Sr2Mg2AgAu3Zn2 (C2)

This crystal was derived from SrMgAg2Zn (Imm2) by replacing 75% of the Ag by Au in an ordered pattern.

We optimised the atoms and lattice with plane-wave PBEsol in VASP, keeping the symmetry. For comparison we relaxed it with the machine-learned potential PET-MAD-S 1.6.

Computing times, on virtual CPUs of a shared Intel Xeon server
Method | k-points | One run
PBEsol (VASP) | 6×6×6 | 3 min on 2 CPUs
r2SCAN (VASP) | 6×6×6 | 3.9 min on 6 CPUs
PET-MAD-S 1.6 | n/a | under 1 s on 1 CPU
One run is the wall time to compute the 10-atom cell from scratch, at fixed geometry with those k-points, plus any analysis of its bands, orbitals and charges, which differs between methods.

The density of states is a broadened average over interpolated bands, and can be 20% or more from the value at the Fermi level itself.

Method | Formation energy (eV/atom) | Volume per atom (Å³) | Bulk modulus (GPa) | Density of states within 0.4 eV of E_F (states/eV per atom)
PBEsol | −0.443 | 21.77 | n/a | 0.47
PET-MAD-S 1.6 | −0.486 | 22.30 | 56 | n/a

It has no band gap in PBEsol.

At 0 K, PET-MAD-S 1.6 finds no imaginary vibration in a supercell of 80 atoms. Its PBEsol energy of mixing from SrMgAg2Zn and SrMgAu2Zn in the Imm2 structure is −12 meV/atom.

The crystal is monoclinic (C2). Its primitive cell in extended XYZ format, in Å:
10
Lattice="4.0481 4.363 0 4.0567 -4.3711 0 -2.0241 -2.1815 -6.1512" pbc="T T T"
Mg 2.03 -4.369 -3.103
Mg 2.026 -0.002 -3.107
Zn 2.042 -2.181 -1.367
Zn 6.067 -2.194 -1.367
Sr 2.023 2.173 -6.105
Sr 2.03 -2.177 -6.105
Au -0.004 -0.006 -4.946
Au 4.057 0.002 -4.946
Au 4.055 -2.188 -3.027
Ag 4.05 2.18 -3.058